Crystal record: Cs2MgI4 (P21/m)

This crystal was built from Cs2CdI4 (P21/m) by replacing Cd by Mg.

VASP relaxed the cell in PBEsol, with PBE PAW potentials (Mg, I, Cs_sv), a 450 eV cutoff, Gaussian smearing of 0.02 eV. That geometry also served for the hybrid HSE06 (VASP). A copy was also relaxed with the machine-learned potential PET-MAD-S 1.6+D3(BJ).

Computing times, on virtual CPUs of a shared Intel Xeon server
Method | k-points | One run
PBEsol (VASP) | 3×3×2 | 5.7 min on 1 CPU
r2SCAN (VASP) | 3×3×2 | 3.7 min on 8 CPUs
TASK (VASP) | 3×3×2 | 6.1 min on 4 CPUs
RS-DDH (VASP) | 2×2×1 | 5.6 min on 2 CPUs
HSE06 (VASP) | 2×2×1 | 7.2 min on 2 CPUs
PET-MAD-S 1.6+D3(BJ) | n/a | under 1 s on 1 CPU
One run is the wall time to compute the 14-atom cell from scratch, at fixed geometry with those k-points, plus any analysis of its bands, orbitals and charges, which differs between methods. One run of RS-DDH (VASP) leaves out the run for its permittivity.

Spin-orbit coupling is left out of the properties listed below, though the crystal holds I. The formation energy's elemental references include the I2 molecule.

Property | Method and value
Band gap (eV) | PBEsol gives 3.56, HSE06 gives 4.66
Formation energy (eV/atom) | PBEsol gives −1.527, PET-MAD-S 1.6+D3(BJ) gives −1.796
Volume per atom (Å³) | PBEsol gives 47.31, PET-MAD-S 1.6+D3(BJ) gives 46.95
Bulk modulus (GPa) | PBEsol gives 7, PET-MAD-S 1.6+D3(BJ) gives 9
Harmonic-mean electron mass (m_e) | PBEsol gives 0.321
Shear modulus (GPa) | PBEsol gives 3, PET-MAD-S 1.6+D3(BJ) gives 5

In PBEsol the gap is direct; the valence edge is mainly I p. TASK in the program VASP disagrees on the harmonic-mean electron mass, giving 0.483 m_e.

At 0 K, PBEsol finds no imaginary vibration at the zone centre.

Monoclinic, P21/m (No. 11), with a = 7.888 Å, b = 8.248 Å, c = 10.823 Å, β = 109.8°
Mg 2e (0.306, 1/4, 0.7183)
I 2e (0.080, 1/4, 0.8588), 2e (0.140, 1/4, 0.4517), 4f (0.470, 0.009, 0.2182)
Cs 2e (0.696, 1/4, 0.5361), 2e (0.800, 1/4, 0.0875)